Relaxed structures from a DFT study of B on In's site in InN (P63mc)

They can include metastable forms and reference structures, such as a clean host or a free molecule. Learned potentials proposed many of the starting structures, and made any amorphous part.

A periodic cell (BIn35N36, charge +2), relaxed in r2SCAN:
72
Lattice="10.6423 0 0 5.3212 9.2165 0 0 0 11.4437" pbc="T T T"
N 10.899 1.855 0.805
N 10.836 1.96 2.049
N 3.579 2.019 2.063
N 7.107 2.082 2.113
N 5.281 5.14 2.131
N 8.845 5.098 2.112
N 12.375 5.065 2.113
N 7.135 8.174 2.058
N 10.681 8.172 2.139
N 14.213 8.245 2.11
In 5.348 1.009 2.803
In 3.537 4.059 2.809
In 7.053 4.124 2.839
In 12.451 7.139 2.803
In 5.348 7.189 2.804
In 8.899 7.15 2.8
In 1.976 0.898 2.916
In 8.73 0.99 2.917
In 10.59 4.189 2.898
N 1.847 0.986 5.025
N 5.372 1.014 4.973
N 8.922 1.035 5.029
N 3.558 4.068 4.984
N 7.104 4.101 4.999
N 10.663 4.057 5.024
N 8.908 7.144 4.971
N 12.473 7.142 4.976
N 5.355 7.183 4.977
In 3.608 2.034 5.715
In 10.734 2.008 5.718
In 7.116 2.064 5.702
In 5.319 5.129 5.663
In 8.879 5.109 5.7
In 12.447 5.105 5.708
In 7.143 8.154 5.716
In 10.689 8.172 5.655
In 14.226 8.178 5.711
N 5.301 5.128 7.84
N 10.691 8.16 7.828
N 3.607 2.017 7.878
N 10.767 1.97 7.883
N 7.143 2.051 7.871
N 8.887 5.075 7.868
N 12.402 5.085 7.896
N 7.147 8.149 7.877
N 14.21 8.216 7.898
In 5.386 0.981 8.531
In 8.933 1.061 8.521
In 10.637 4.015 8.52
In 3.557 4.068 8.542
In 7.071 4.109 8.528
In 8.935 7.129 8.538
In 5.348 7.166 8.546
In 1.884 0.954 8.642
In 12.447 7.145 8.562
N 5.395 0.984 10.706
N 9.072 1.379 10.736
N 10.449 3.734 10.734
N 3.501 4.023 10.718
N 7.008 4.154 10.695
N 8.943 7.13 10.711
N 12.496 7.125 10.748
N 5.365 7.254 10.722
B 10.07 2.386 11.151
In 3.52 1.935 11.33
In 7.181 8.289 11.329
In 7.06 2.136 11.394
In 12.35 5 11.396
In 8.784 5.114 11.397
In 5.247 5.17 11.41
In 10.707 8.159 11.418
In 14.264 8.319 11.392

A periodic cell (BIn35N36, charge +2, atomic moments summing to 1.4 μB), relaxed in r2SCAN:
72
Lattice="10.6423 0 0 5.3212 9.2165 0 0 0 11.4437" pbc="T T T"
N 10.906 1.897 0.869
N 3.579 2.021 2.072
N 10.744 1.997 2.129
N 7.136 2.059 2.114
N 5.308 5.127 2.134
N 8.877 5.082 2.116
N 12.412 5.086 2.098
N 7.135 8.181 2.071
N 10.681 8.171 2.138
N 14.219 8.216 2.094
In 5.362 1.008 2.799
In 3.55 4.066 2.81
In 7.079 4.105 2.834
In 8.903 7.142 2.798
In 12.46 7.145 2.795
In 5.349 7.179 2.803
In 1.974 0.908 2.919
In 8.789 0.963 2.901
In 10.653 4.201 2.899
N 1.829 0.995 5.024
N 5.36 1.014 4.97
N 8.908 1.029 5.03
N 3.553 4.073 4.985
N 7.103 4.098 4.995
N 10.66 4.066 5.03
N 8.901 7.148 4.97
N 12.467 7.144 4.975
N 5.349 7.181 4.978
In 3.602 2.037 5.709
In 10.71 2.015 5.706
In 7.11 2.058 5.695
In 5.321 5.126 5.661
In 8.874 5.112 5.696
In 12.444 5.11 5.714
In 7.135 8.156 5.709
In 10.683 8.174 5.655
In 14.219 8.178 5.712
N 5.299 5.128 7.838
N 10.682 8.164 7.83
N 3.596 2.019 7.876
N 10.753 1.979 7.871
N 7.129 2.054 7.865
N 8.876 5.083 7.866
N 12.396 5.086 7.901
N 7.14 8.156 7.875
N 14.207 8.215 7.899
In 5.376 0.985 8.535
In 8.921 1.066 8.51
In 10.624 4.02 8.517
In 3.554 4.072 8.543
In 7.067 4.108 8.532
In 8.926 7.134 8.54
In 5.344 7.165 8.546
In 1.865 0.964 8.618
In 12.441 7.149 8.561
N 5.39 0.986 10.711
N 9.085 1.375 10.714
N 10.443 3.731 10.726
N 3.506 4.022 10.716
N 7.011 4.147 10.7
N 8.939 7.129 10.716
N 12.494 7.125 10.742
N 5.368 7.244 10.72
B 10.101 2.361 11.134
In 3.518 1.942 11.341
In 7.177 8.274 11.342
In 7.073 2.128 11.395
In 12.347 4.992 11.386
In 8.79 5.104 11.4
In 5.25 5.163 11.414
In 10.709 8.157 11.418
In 14.268 8.322 11.381

A periodic cell (BIn35N36, charge +4), relaxed in r2SCAN:
72
Lattice="10.6423 0 0 5.3212 9.2165 0 0 0 11.4437" pbc="T T T"
In 3.732 2.126 0.044
In 7.12 8.02 0.049
N 11.082 1.781 0.669
N 10.962 1.895 1.888
N 7.12 2.079 2.101
N 5.288 5.135 2.143
N 8.848 5.089 2.099
N 12.395 5.071 2.102
N 14.221 8.225 2.096
N 3.62 2.032 2.157
N 7.144 8.138 2.165
N 10.682 8.17 2.152
In 5.395 0.988 2.848
In 7.059 4.118 2.847
In 8.938 7.119 2.849
In 12.452 7.138 2.816
In 8.726 0.961 2.885
In 3.539 4.097 2.856
In 10.611 4.21 2.863
In 5.319 7.169 2.853
In 2.024 0.877 2.963
N 5.375 1.006 5.003
N 8.898 1.024 4.991
N 3.547 4.089 5.011
N 7.097 4.1 5.003
N 10.653 4.076 4.982
N 8.915 7.138 5.006
N 12.463 7.148 4.985
N 5.335 7.175 5.008
N 1.838 0.99 5.077
In 10.676 2.037 5.637
In 3.636 2.06 5.69
In 7.118 2.067 5.709
In 5.319 5.124 5.686
In 8.871 5.099 5.708
In 12.426 5.116 5.712
In 7.133 8.115 5.688
In 10.689 8.172 5.687
In 14.208 8.182 5.718
N 10.673 2.03 7.811
N 3.597 2.042 7.889
N 7.113 2.059 7.881
N 5.291 5.129 7.855
N 8.863 5.095 7.881
N 12.382 5.097 7.898
N 7.122 8.14 7.887
N 10.666 8.175 7.856
N 14.195 8.223 7.903
In 1.809 0.996 8.202
In 5.367 0.989 8.541
In 8.898 1.064 8.509
In 10.616 4.048 8.518
In 3.538 4.099 8.536
In 7.058 4.114 8.536
In 8.918 7.143 8.543
In 5.315 7.162 8.542
In 12.429 7.157 8.562
N 5.377 0.992 10.722
N 9.1 1.372 10.725
N 10.461 3.732 10.741
N 3.492 4.076 10.709
N 7.005 4.153 10.703
N 12.471 7.14 10.745
N 5.322 7.228 10.713
N 8.92 7.152 10.723
B 10.123 2.356 11.082
In 7.099 2.139 11.392
In 12.34 5.025 11.395
In 8.79 5.089 11.394
In 5.25 5.165 11.429
In 10.696 8.166 11.441
In 14.239 8.312 11.386

A periodic cell (BIn35N36, charge +1, atomic moments summing to 0.7 μB), relaxed in r2SCAN:
72
Lattice="10.6423 0 0 5.3212 9.2165 0 0 0 11.4437" pbc="T T T"
N 11.003 1.865 0.801
N 3.581 2.013 2.078
N 10.792 1.959 2.114
N 7.121 2.065 2.119
N 5.297 5.133 2.133
N 8.87 5.082 2.117
N 12.392 5.08 2.112
N 7.139 8.18 2.072
N 10.678 8.17 2.138
N 14.207 8.23 2.112
In 5.36 1.006 2.799
In 3.539 4.06 2.802
In 7.071 4.109 2.83
In 8.9 7.139 2.792
In 12.455 7.141 2.798
In 5.345 7.19 2.796
In 1.922 0.935 2.908
In 8.85 1.026 2.853
In 10.63 4.106 2.859
N 1.843 0.987 5.033
N 5.367 1.011 4.974
N 8.92 1.032 5.008
N 3.556 4.07 4.982
N 7.103 4.097 4.997
N 10.665 4.053 5.013
N 8.906 7.142 4.968
N 12.468 7.143 4.979
N 5.35 7.182 4.976
In 3.605 2.032 5.709
In 10.722 2.006 5.715
In 7.126 2.05 5.686
In 5.32 5.128 5.66
In 8.887 5.102 5.684
In 12.438 5.103 5.702
In 7.141 8.155 5.707
In 10.684 8.172 5.658
In 14.22 8.192 5.701
N 5.295 5.131 7.839
N 10.681 8.165 7.835
N 3.599 2.021 7.874
N 10.762 1.971 7.883
N 7.136 2.051 7.861
N 8.881 5.079 7.858
N 12.394 5.088 7.895
N 7.141 8.149 7.869
N 14.205 8.224 7.896
In 5.377 0.99 8.539
In 8.926 1.071 8.544
In 10.626 4.015 8.531
In 3.55 4.07 8.545
In 7.068 4.108 8.526
In 8.924 7.129 8.544
In 5.341 7.172 8.547
In 1.878 0.953 8.648
In 12.444 7.149 8.564
N 5.375 0.996 10.713
N 9.074 1.386 10.746
N 10.437 3.743 10.731
N 3.493 4.027 10.72
N 6.999 4.155 10.692
N 8.928 7.134 10.717
N 12.491 7.129 10.746
N 5.356 7.255 10.722
B 10.129 2.36 11.186
In 7.163 8.306 11.344
In 3.481 1.942 11.353
In 7.066 2.134 11.4
In 12.327 4.99 11.398
In 8.786 5.106 11.4
In 5.241 5.171 11.412
In 10.7 8.163 11.416
In 14.262 8.341 11.399

A periodic cell (BIn35N36, charge +3, atomic moments summing to 0.7 μB), relaxed in r2SCAN:
72
Lattice="10.6423 0 0 5.3212 9.2165 0 0 0 11.4437" pbc="T T T"
N 10.911 1.87 0.789
N 10.84 1.963 1.995
N 3.579 2.03 2.069
N 7.113 2.08 2.108
N 5.289 5.139 2.133
N 8.848 5.096 2.107
N 12.393 5.073 2.097
N 7.129 8.178 2.067
N 10.678 8.175 2.14
N 14.218 8.233 2.092
In 5.348 1.01 2.807
In 3.545 4.07 2.821
In 7.056 4.122 2.843
In 12.449 7.144 2.801
In 5.346 7.184 2.813
In 8.897 7.152 2.805
In 2.026 0.877 2.939
In 8.674 0.938 2.94
In 10.611 4.282 2.926
N 1.833 0.994 5.029
N 5.361 1.016 4.974
N 8.905 1.032 5.034
N 3.552 4.074 4.989
N 7.099 4.103 5
N 10.656 4.069 5.03
N 8.901 7.15 4.973
N 12.467 7.145 4.972
N 5.349 7.185 4.982
In 3.606 2.043 5.716
In 10.714 2.017 5.701
In 7.101 2.071 5.708
In 5.316 5.131 5.667
In 8.864 5.117 5.708
In 12.448 5.114 5.716
In 7.134 8.152 5.716
In 10.684 8.176 5.657
In 14.22 8.171 5.718
N 5.298 5.13 7.841
N 10.683 8.166 7.829
N 3.597 2.022 7.883
N 10.749 1.984 7.868
N 7.13 2.056 7.875
N 8.877 5.085 7.876
N 12.399 5.09 7.9
N 7.14 8.155 7.882
N 14.207 8.213 7.901
In 5.376 0.983 8.532
In 8.921 1.061 8.494
In 10.631 4.027 8.502
In 3.556 4.076 8.541
In 7.064 4.113 8.532
In 8.929 7.139 8.539
In 5.343 7.164 8.547
In 1.863 0.968 8.592
In 12.438 7.151 8.558
N 5.389 0.985 10.708
N 9.081 1.38 10.716
N 10.447 3.734 10.729
N 3.504 4.027 10.716
N 7.009 4.152 10.698
N 8.938 7.137 10.714
N 12.487 7.13 10.742
N 5.365 7.249 10.721
B 10.061 2.389 11.081
In 3.538 1.953 11.339
In 7.175 8.267 11.341
In 7.06 2.137 11.389
In 12.361 5.011 11.382
In 8.777 5.118 11.394
In 5.249 5.168 11.414
In 10.703 8.162 11.421
In 14.259 8.303 11.376

A periodic cell (BIn35N36, charge +4), relaxed in r2SCAN:
72
Lattice="10.6423 0 0 5.3212 9.2165 0 0 0 11.4437" pbc="T T T"
In 8.884 5.073 0.048
In 7.083 8.01 0.003
In 14.205 7.987 0.017
In 10.643 8.167 0.022
In 3.743 2.199 0.094
In 6.886 2.203 0.098
In 12.396 5.072 0.05
B 10.631 2.481 0.321
N 10.633 2.279 1.819
N 7.076 8.27 2.111
N 14.203 8.271 2.118
N 3.542 2.088 2.175
N 7.087 2.087 2.178
N 5.315 5.144 2.154
N 8.837 5.189 2.181
N 12.435 5.194 2.183
N 10.638 8.226 2.169
In 1.7 1.118 2.75
In 8.929 1.119 2.753
In 5.321 7.196 2.847
In 5.313 1.022 2.906
In 3.533 4.162 2.905
In 7.095 4.162 2.907
In 10.636 4.217 2.852
In 8.857 7.227 2.869
In 12.417 7.23 2.875
N 1.747 1.044 4.931
N 8.895 1.046 4.936
N 10.642 4.112 4.997
N 5.323 7.164 5.002
N 8.868 7.169 5.031
N 12.421 7.171 5.036
N 5.321 1.034 5.057
N 3.532 4.103 5.059
N 7.109 4.103 5.061
In 7.094 8.202 5.643
In 14.195 8.204 5.644
In 3.526 2.047 5.676
In 7.114 2.048 5.678
In 10.645 2.085 5.666
In 5.32 5.116 5.703
In 8.891 5.123 5.743
In 12.392 5.124 5.743
In 10.642 8.188 5.711
N 3.524 2.005 7.905
N 7.111 2.005 7.91
N 10.642 2.012 7.874
N 8.914 5.047 7.938
N 5.316 5.057 7.872
N 12.361 5.051 7.938
N 7.101 8.125 7.858
N 14.181 8.13 7.861
N 10.639 8.161 7.879
In 1.756 0.949 8.364
In 8.885 0.955 8.357
In 5.317 0.977 8.528
In 3.53 4.074 8.538
In 7.101 4.074 8.539
In 5.318 7.1 8.499
In 8.892 7.113 8.547
In 12.389 7.116 8.545
In 10.638 3.998 8.714
N 5.319 0.997 10.72
N 3.525 4.105 10.715
N 7.113 4.104 10.715
N 5.324 7.129 10.671
N 8.889 7.131 10.729
N 12.398 7.132 10.728
N 10.009 1.206 10.957
N 11.264 1.216 10.972
N 10.648 3.787 11.003
In 5.321 5.116 11.441

A periodic cell (BIn35N36, charge +1, atomic moments summing to 0.7 μB), relaxed in r2SCAN:
72
Lattice="10.6423 0 0 5.3212 9.2165 0 0 0 11.4437" pbc="T T T"
B 11.137 2.319 0.168
N 10.792 2.117 1.635
N 3.591 2.062 2.135
N 7.123 2.058 2.118
N 5.358 5.126 2.136
N 8.902 5.112 2.132
N 12.463 5.126 2.134
N 7.118 8.201 2.132
N 10.661 8.188 2.136
N 14.224 8.185 2.115
In 8.968 1.063 2.621
In 1.794 1.044 2.745
In 10.683 4.077 2.744
In 5.35 1.015 2.833
In 3.589 4.105 2.847
In 7.127 4.103 2.84
In 5.355 7.17 2.838
In 8.885 7.162 2.833
In 12.435 7.174 2.832
N 8.917 1.036 4.833
N 1.775 1.037 4.92
N 10.666 4.067 4.919
N 5.326 1.019 5.002
N 3.571 4.093 5.018
N 7.133 4.1 5.008
N 5.356 7.175 5.006
N 8.872 7.155 5.015
N 12.428 7.151 5
In 7.133 2.03 5.619
In 14.207 8.211 5.617
In 3.54 2.038 5.692
In 10.652 2.039 5.655
In 5.351 5.122 5.683
In 8.922 5.101 5.706
In 12.417 5.095 5.689
In 7.117 8.226 5.705
In 10.653 8.182 5.686
N 7.071 2.019 7.805
N 10.598 2.001 7.812
N 14.17 8.154 7.803
N 3.49 2.026 7.886
N 5.342 5.113 7.851
N 8.932 5.068 7.915
N 12.385 5.051 7.882
N 7.1 8.243 7.914
N 10.627 8.164 7.856
In 5.291 1 8.508
In 8.84 0.986 8.485
In 3.569 4.091 8.531
In 7.107 4.065 8.514
In 12.397 7.123 8.505
In 5.319 7.166 8.515
In 8.86 7.142 8.566
In 1.695 1.076 8.656
In 10.666 3.97 8.656
N 8.603 0.853 10.627
N 5.242 0.994 10.694
N 3.606 4.113 10.701
N 7.126 4.082 10.687
N 8.826 7.128 10.749
N 12.36 7.088 10.691
N 5.336 7.178 10.688
N 1.452 1.336 10.917
N 10.764 3.634 10.917
In 3.528 2.097 11.426
In 7.002 2.071 11.409
In 8.922 5.008 11.429
In 5.38 5.138 11.408
In 12.46 5.055 11.425
In 14.17 8.073 11.405
In 10.612 8.161 11.413
In 7.035 8.272 11.43

A periodic cell (BIn35N36), relaxed in r2SCAN:
72
Lattice="10.6423 0 0 5.3212 9.2165 0 0 0 11.4437" pbc="T T T"
B 11.089 2.293 0.151
N 10.795 2.119 1.653
N 3.596 2.062 2.14
N 7.115 2.054 2.092
N 5.357 5.125 2.136
N 8.896 5.105 2.132
N 12.463 5.129 2.139
N 7.113 8.199 2.131
N 10.654 8.183 2.135
N 14.22 8.178 2.094
In 8.965 1.061 2.571
In 1.793 1.048 2.736
In 10.685 4.074 2.739
In 5.359 1.016 2.822
In 3.587 4.104 2.846
In 7.12 4.084 2.828
In 5.34 7.173 2.829
In 8.879 7.157 2.826
In 12.44 7.18 2.821
N 8.915 1.035 4.811
N 1.773 1.036 4.917
N 10.665 4.067 4.919
N 5.328 1.017 4.995
N 3.569 4.093 5.016
N 7.128 4.095 5
N 5.35 7.175 5.001
N 8.87 7.153 5.012
N 12.428 7.154 4.995
In 7.141 2.023 5.629
In 14.204 8.223 5.629
In 3.541 2.036 5.69
In 10.64 2.032 5.657
In 5.351 5.122 5.687
In 8.916 5.097 5.704
In 12.416 5.099 5.691
In 7.111 8.224 5.702
In 10.652 8.182 5.686
N 7.075 2.013 7.805
N 10.587 1.994 7.808
N 14.166 8.163 7.805
N 3.489 2.021 7.882
N 5.338 5.111 7.853
N 8.926 5.067 7.911
N 12.38 5.053 7.883
N 7.095 8.238 7.909
N 10.622 8.16 7.855
In 5.295 0.999 8.524
In 3.562 4.085 8.539
In 7.104 4.055 8.524
In 12.398 7.128 8.525
In 5.308 7.169 8.524
In 8.831 0.983 8.603
In 8.854 7.14 8.576
In 1.682 1.076 8.661
In 10.659 3.958 8.659
N 5.225 0.996 10.702
N 8.809 0.971 10.718
N 3.604 4.114 10.707
N 7.118 4.067 10.694
N 12.357 7.076 10.701
N 5.321 7.177 10.695
N 8.821 7.125 10.756
N 1.464 1.34 10.921
N 10.77 3.644 10.919
In 7.084 1.998 11.35
In 3.524 2.092 11.425
In 8.917 4.992 11.424
In 5.378 5.136 11.403
In 12.454 5.055 11.424
In 10.615 8.163 11.404
In 14.154 8.182 11.353
In 7.02 8.276 11.423

A periodic cell (BIn69N70), relaxed in r2SCAN:
140
Lattice="10.6423 6.1444 -5.7219 3.5474 12.2887 5.7219 12.4161 -3.0722 5.7219" pbc="T T T"
N 10.773 8.27 -4.045
N 8.875 5.12 -3.6
N 12.386 5.129 -3.568
In 8.946 7.215 -3.111
In 12.4 7.196 -2.967
In 7.093 4.109 -2.899
In 10.62 4.079 -2.88
N 8.901 7.188 -0.874
N 12.39 7.173 -0.786
N 10.633 10.217 -0.785
N 7.098 4.098 -0.726
N 10.629 4.062 -0.707
N 14.157 4.071 -0.7
N 17.685 4.081 -0.716
N 15.954 7.155 -0.714
N 14.19 10.242 -0.708
N 12.399 13.312 -0.713
In 8.873 5.149 -0.077
In 19.508 5.078 -0.064
In 7.12 8.184 -0.076
In 7.064 2.049 -0.036
In 10.631 2.017 0.016
In 14.141 2.021 0.014
In 3.501 2.087 -0.005
In 5.335 5.13 -0.028
In 12.39 5.123 -0.046
In 15.934 5.105 -0.017
In 10.629 8.186 -0.04
In 14.173 8.182 -0.049
In 17.737 8.178 -0.03
In 8.856 11.243 -0.044
In 12.398 11.258 -0.048
In 15.972 11.271 -0.029
In 14.175 14.348 -0.03
N 5.29 -1.031 2.148
N 7.09 2.043 2.136
N 17.724 2.042 2.135
N 5.331 5.128 2.143
N 8.88 5.116 2.113
N 12.398 5.106 2.132
N 19.512 5.128 2.121
N 7.095 8.208 2.114
N 10.623 8.183 2.128
N 14.164 8.173 2.127
N 17.714 8.18 2.141
N 19.495 11.246 2.144
N 8.845 11.259 2.133
N 12.384 11.256 2.127
N 15.944 11.256 2.142
N 14.166 14.326 2.14
N 17.711 14.337 2.144
N 10.678 1.987 2.212
N 14.132 1.997 2.205
N 3.562 2.061 2.155
N 1.79 5.129 2.156
N 15.944 5.098 2.16
N 21.275 8.165 2.156
N 10.612 14.334 2.161
In 5.321 1.015 2.839
In 8.853 0.997 2.832
In 15.959 1.023 2.84
In 3.564 4.108 2.848
In 7.103 4.093 2.823
In 10.638 4.058 2.84
In 14.163 4.068 2.835
In 17.745 4.091 2.822
In 23.072 7.144 2.756
In 5.321 7.181 2.823
In 8.851 7.16 2.836
In 12.393 7.152 2.831
In 15.941 7.156 2.838
In 19.483 7.16 2.842
In 10.614 10.232 2.832
In 14.162 10.227 2.814
In 17.716 10.227 2.837
In 21.264 10.221 2.846
In 7.057 10.26 2.84
In 8.829 13.307 2.836
In 12.393 13.303 2.839
In 15.939 13.305 2.837
In 17.708 16.381 2.845
In 19.475 13.294 2.851
In 12.411 0.897 2.968
N 10.597 -2.073 5.022
N 8.863 0.998 5
N 15.985 1.037 5.006
N 10.661 3.968 5.02
N 14.161 4.035 5.012
N 7.095 4.083 4.995
N 17.74 4.099 4.996
N 8.832 7.148 5.009
N 12.379 7.132 5.003
N 5.308 7.177 4.995
N 15.941 7.153 5.016
N 19.474 7.175 5.015
N 10.592 10.227 5.004
N 14.148 10.217 4.983
N 17.7 10.227 5.006
N 21.245 10.225 5.023
N 3.522 10.251 5
N 6.992 10.322 5.02
N 8.799 13.32 5.012
N 12.391 13.302 5.016
N 15.933 13.288 5.005
N 19.465 13.287 5.032
N 23.019 13.276 5.007
N 13.861 -1.731 5.223
N 12.525 0.584 5.223
In 10.685 1.878 5.722
In 14.2 1.992 5.718
In 8.884 5.074 5.694
In 12.394 5.08 5.704
In 15.948 5.096 5.686
In 7.061 8.232 5.694
In 10.61 8.175 5.704
In 14.153 8.176 5.697
In 17.703 8.201 5.738
In 12.382 11.244 5.697
In 15.917 11.24 5.696
In 19.462 11.239 5.736
In 23.029 11.249 5.706
In 8.821 11.268 5.703
In 5.194 11.391 5.72
In 21.257 14.323 5.682
In 24.792 14.359 5.658
B 12.852 -0.767 5.897
N 15.891 11.225 7.849
N 12.392 5.1 7.87
N 15.955 5.122 7.858
N 10.605 8.173 7.873
N 14.153 8.174 7.857
N 17.699 8.257 7.934
N 12.379 11.246 7.857
N 19.436 11.243 7.927
In 14.179 4.104 8.561
In 12.387 7.153 8.563
In 15.929 7.171 8.554
In 10.613 10.226 8.562
In 14.141 10.215 8.632
In 17.622 10.304 8.69

A periodic cell (BIn69N70, charge +2), relaxed in r2SCAN:
140
Lattice="10.6423 6.1444 -5.7219 3.5474 12.2887 5.7219 12.4161 -3.0722 5.7219" pbc="T T T"
N 12.443 5.13 -3.611
N 8.89 5.2 -3.571
N 10.794 8.132 -3.613
In 7.099 4.111 -2.884
In 10.663 4.13 -2.878
In 12.578 7.07 -2.752
In 8.687 7.151 -2.769
N 7.081 4.116 -0.714
N 10.642 4.112 -0.704
N 14.185 4.091 -0.702
N 17.752 4.11 -0.692
N 8.865 7.189 -0.663
N 15.926 7.174 -0.716
N 10.642 10.245 -0.665
N 14.173 10.244 -0.713
N 12.44 13.348 -0.7
N 12.416 7.164 -0.633
In 3.453 1.905 -0.084
In 14.192 2.043 0.007
In 7.087 2.062 -0.022
In 10.645 2.054 -0.012
In 5.266 5.074 -0.016
In 8.861 5.11 0.011
In 12.418 5.099 0.037
In 15.948 5.13 -0.009
In 19.459 5.2 -0.015
In 7.05 8.196 0.026
In 10.646 8.2 0.042
In 14.19 8.216 0.038
In 17.672 8.229 -0.008
In 8.856 11.289 0.024
In 12.432 11.299 0.012
In 15.936 11.296 -0.009
In 14.203 14.417 -0.008
N 23.273 4.948 0.863
N 3.539 2.026 2.1
N 7.084 2.071 2.147
N 5.333 -1.026 2.165
N 10.644 2.039 2.171
N 14.159 2.017 2.199
N 17.725 2.051 2.175
N 1.714 5.071 2.157
N 5.28 5.115 2.152
N 8.86 5.119 2.173
N 12.409 5.113 2.197
N 15.924 5.117 2.17
N 19.47 5.154 2.153
N 7.086 8.182 2.179
N 10.642 8.192 2.193
N 14.178 8.203 2.197
N 17.696 8.197 2.163
N 21.235 8.209 2.157
N 8.882 11.264 2.178
N 12.421 11.28 2.175
N 15.946 11.279 2.163
N 19.498 11.268 2.165
N 17.737 14.326 2.167
N 10.664 14.364 2.153
N 14.193 14.377 2.162
In 5.333 1.026 2.83
In 8.845 1.047 2.838
In 12.388 0.963 2.823
In 15.954 1.001 2.849
In 3.526 4.066 2.839
In 17.718 10.251 2.846
In 8.901 13.317 2.849
In 17.755 16.364 2.84
In 7.069 4.111 2.852
In 10.631 4.09 2.862
In 14.167 4.066 2.881
In 17.684 4.095 2.861
In 5.304 7.163 2.858
In 8.864 7.167 2.872
In 12.415 7.164 2.886
In 15.938 7.163 2.883
In 19.458 7.2 2.882
In 22.98 7.297 2.939
In 7.112 10.231 2.867
In 10.656 10.245 2.874
In 14.189 10.252 2.883
In 21.268 10.278 2.869
In 12.429 13.332 2.856
In 15.956 13.323 2.86
In 19.509 13.314 2.866
N 10.825 -1.676 5.038
N 12.198 0.673 5.04
N 15.887 0.92 5.028
N 8.794 1.071 5.009
N 7.068 4.126 5.022
N 10.642 4.071 5.035
N 17.711 4.066 5.029
N 5.305 7.201 5.024
N 8.872 7.168 5.037
N 19.51 7.168 5.041
N 7.114 10.245 5.032
N 10.67 10.229 5.041
N 17.758 10.222 5.011
N 21.322 10.267 5.037
N 3.601 10.366 5.033
N 8.88 13.304 5.016
N 12.417 13.323 5.028
N 15.968 13.306 5.039
N 19.525 13.316 5.043
N 14.136 3.962 5.059
N 12.428 7.146 5.056
N 15.946 7.128 5.056
N 14.208 10.242 5.056
N 23.146 13.428 5.053
B 11.814 -0.672 5.474
In 14.092 1.887 5.717
In 10.551 2.05 5.716
In 8.855 5.123 5.718
In 12.412 5.099 5.738
In 15.917 5.064 5.724
In 7.091 8.199 5.719
In 10.65 8.182 5.732
In 14.19 8.195 5.745
In 17.721 8.186 5.727
In 8.896 11.257 5.713
In 12.43 11.276 5.722
In 16.003 11.251 5.713
In 19.516 11.259 5.719
In 23.097 11.331 5.707
In 5.397 11.421 5.652
In 21.297 14.349 5.723
In 24.922 14.511 5.709
N 12.416 5.131 7.91
N 15.945 5.122 7.894
N 10.648 8.189 7.905
N 14.202 8.235 7.934
N 17.755 8.186 7.896
N 16.059 11.214 7.896
N 19.527 11.246 7.888
N 12.431 11.278 7.904
In 14.233 10.299 8.543
In 14.185 4.088 8.575
In 12.431 7.191 8.596
In 15.975 7.178 8.576
In 10.652 10.239 8.573
In 17.808 10.201 8.68
